Relaxed structures: CuBiIn4Se8

One point defect at a time was put into CuBiIn4Se8: Se vacancy (next to 1 Cu and 3 In); In vacancy (4-fold site). The perfect cell has 28 atoms. Its lattice was held, and the atoms relaxed.

CuBiIn4Se8 (R3m), relaxed in r2SCAN:
{"group": "R3m", "cell": {"a": 8.071, "c": 19.687}, "sites": [["Bi", "3a", 0, 0, 0.0003], ["Cu", "3a", 0, 0, 0.6303], ["In", "3a", 0, 0, 0.3806], ["In", "9b", 0.0185, 0.5092, 0.5076], ["Se", "3a", 0, 0, 0.2461], ["Se", "3a", 0, 0, 0.7574], ["Se", "9b", 0.004, 0.502, 0.251], ["Se", "9b", 0.0132, 0.5066, 0.7634]]}

CuBiIn4Se8 (R3m), relaxed in PBEsol:
{"group": "R3m", "cell": {"a": 8.027, "c": 19.501}, "sites": [["Bi", "3a", 0, 0, 0.0005], ["Cu", "3a", 0, 0, 0.6303], ["In", "3a", 0, 0, 0.38], ["In", "9b", 0.0195, 0.5097, 0.5078], ["Se", "3a", 0, 0, 0.2447], ["Se", "3a", 0, 0, 0.7566], ["Se", "9b", 0.0071, 0.5036, 0.2514], ["Se", "9b", 0.0139, 0.5069, 0.7637]]}

CuBiIn4Se8 (R3m), relaxed in r2SCAN+D3(BJ)-ATM:
{"group": "R3m", "cell": {"a": 8.037, "c": 19.599}, "sites": [["Bi", "3a", 0, 0, 0.0003], ["Cu", "3a", 0, 0, 0.6306], ["In", "3a", 0, 0, 0.3804], ["In", "9b", 0.0184, 0.5092, 0.5076], ["Se", "3a", 0, 0, 0.246], ["Se", "3a", 0, 0, 0.7572], ["Se", "9b", 0.005, 0.5025, 0.2511], ["Se", "9b", 0.013, 0.5065, 0.7633]]}

A neutral Se vacancy (next to 1 Cu and 3 In) in CuBiIn4Se8 (R3m), 28-atom cell, relaxed in r2SCAN:
27
Lattice="-8.0714 0 0 -4.0357 6.99 0 0 -4.66 -13.1246" pbc="T T T"
Bi -3.929 2.048 -13.035
Cu -8.086 0.598 -12.46
Se -8.024 -2.009 -12.009
Se -4.023 -1.747 -11.826
Se -6.077 1.427 -11.319
Se -9.991 1.407 -11.186
In -6.006 -3.035 -10.687
In -2.001 -3.007 -10.735
Se -2.225 -1.543 -8.559
In -4.679 1.082 -8.553
Se -5.997 -1.678 -8.437
Se -7.745 1.846 -8.412
In -8.17 -0.535 -7.489
Bi -7.997 3.97 -6.729
Se -4.04 -0.218 -5.197
Se -8.086 -0.132 -4.917
Cu -4.028 2.106 -4.947
Se -10.062 3.281 -4.833
Se -6.033 3.33 -4.789
In -5.942 -1.277 -3.616
In -2.138 -1.221 -3.566
In -8.072 2.484 -3.148
Se -4.012 4.736 -1.978
Se -6.145 0.978 -1.93
Se -1.866 0.968 -1.855
Se -8.073 4.82 -1.792
In -4.015 2.254 -1.239

A neutral Se vacancy (next to 1 Cu and 3 In) in CuBiIn4Se8 (R3m), 28-atom cell, relaxed in PBEsol:
27
Lattice="-8.027 0 0 -4.0135 6.9516 0 0 -4.6344 -13.0008" pbc="T T T"
Bi -3.9 1.999 -12.9
Cu -8.052 0.55 -12.307
Se -7.993 -1.993 -11.931
Se -3.997 -1.705 -11.713
Se -6.053 1.363 -11.2
Se -9.928 1.362 -11.025
In -5.974 -3.023 -10.604
In -2 -3.024 -10.637
Se -2.263 -1.481 -8.504
In -4.585 1.027 -8.482
Se -5.96 -1.673 -8.35
Se -7.649 1.857 -8.396
In -8.135 -0.506 -7.44
Bi -7.947 3.943 -6.669
Se -4.027 -0.203 -5.197
Se -8.049 -0.081 -4.874
Cu -4.01 2.093 -4.847
Se -10.013 3.254 -4.778
Se -5.99 3.316 -4.721
In -5.916 -1.259 -3.607
In -2.138 -1.19 -3.547
In -8.03 2.497 -3.081
Se -3.995 4.718 -1.984
Se -6.123 0.957 -1.901
Se -1.837 0.946 -1.808
Se -8.041 4.832 -1.75
In -3.991 2.239 -1.241

A neutral In vacancy (4-fold site) in CuBiIn4Se8 (R3m), 28-atom cell, spin-polarized, relaxed in r2SCAN:
27
Lattice="-8.0714 0 0 -4.0357 6.99 0 0 -4.66 -13.1246" pbc="T T T"
Cu -8.071 0 -12.438
Se -8.071 -2.322 -11.604
Se -10.083 1.161 -11.604
Se -6.06 1.161 -11.604
Se -4.036 -2.33 -11.381
In -6.08 -3.51 -10.069
In -1.992 -3.51 -10.069
In -4.036 0.03 -10.069
Se -4.036 2.33 -8.479
Se -5.971 -1.212 -8.415
Se -2.1 -1.212 -8.415
Se -8.071 2.425 -8.415
In -8.071 0 -7.469
Bi -8.071 4.66 -6.488
Cu -4.036 2.33 -5.895
Se -8.071 0 -4.886
Se -4.036 0.043 -4.894
Se -10.127 3.473 -4.894
Se -6.016 3.473 -4.894
In -6.062 -1.16 -3.293
In -2.01 -1.16 -3.293
In -8.071 2.321 -3.293
Se -6.091 1.143 -1.831
Se -1.981 1.143 -1.831
Se -8.071 4.66 -1.822
Se -4.036 4.703 -1.831
Bi -8.071 0 -0.265

A neutral In vacancy (4-fold site) in CuBiIn4Se8 (R3m), 28-atom cell, spin-polarized, relaxed in PBEsol:
27
Lattice="-8.027 0 0 -4.0135 6.9516 0 0 -4.6344 -13.0008" pbc="T T T"
Cu -8.027 0 -12.316
Se -8.027 -2.295 -11.497
Se -10.014 1.147 -11.497
Se -6.04 1.147 -11.497
Se -4.014 -2.317 -11.3
In -6.049 -3.492 -9.982
In -1.978 -3.492 -9.982
In -4.014 0.033 -9.982
Se -4.014 2.317 -8.381
Se -5.923 -1.215 -8.339
Se -2.104 -1.215 -8.339
Se -8.027 2.43 -8.339
In -8.027 0 -7.412
Bi -8.027 4.634 -6.401
Cu -4.014 2.317 -5.871
Se -8.027 0 -4.832
Se -4.014 0.074 -4.833
Se -10.098 3.439 -4.833
Se -5.956 3.439 -4.833
In -6.031 -1.152 -3.258
In -1.996 -1.152 -3.258
In -8.027 2.304 -3.258
Se -6.033 1.151 -1.818
Se -1.994 1.151 -1.818
Se -8.027 4.634 -1.788
Se -4.014 4.649 -1.818
Bi -8.027 0 -0.266

A neutral In vacancy (4-fold site) in CuBiIn4Se8 (R3m), 28-atom cell, spin-polarized, relaxed in r2SCAN+D3(BJ)-ATM:
27
Lattice="-8.0373 0 0 -4.0187 6.9605 0 0 -4.6404 -13.066" pbc="T T T"
Cu -8.037 0 -12.381
Se -8.037 -2.309 -11.553
Se -10.037 1.155 -11.553
Se -6.038 1.155 -11.553
Se -4.019 -2.32 -11.357
In -6.051 -3.494 -10.03
In -1.986 -3.494 -10.03
In -4.019 0.027 -10.03
Se -5.944 -1.208 -8.377
Se -2.093 -1.208 -8.377
Se -4.019 2.32 -8.438
Se -8.037 2.417 -8.377
In -8.037 0 -7.436
Bi -8.037 4.64 -6.453
Cu -4.019 2.32 -5.886
Se -8.037 0 -4.86
Se -4.019 0.05 -4.871
Se -10.09 3.455 -4.871
Se -5.984 3.455 -4.871
In -6.036 -1.156 -3.274
In -2.002 -1.156 -3.274
In -8.037 2.311 -3.274
Se -6.052 1.146 -1.815
Se -1.985 1.146 -1.815
Se -8.037 4.64 -1.807
Se -4.019 4.668 -1.815
Bi -8.037 0 -0.262
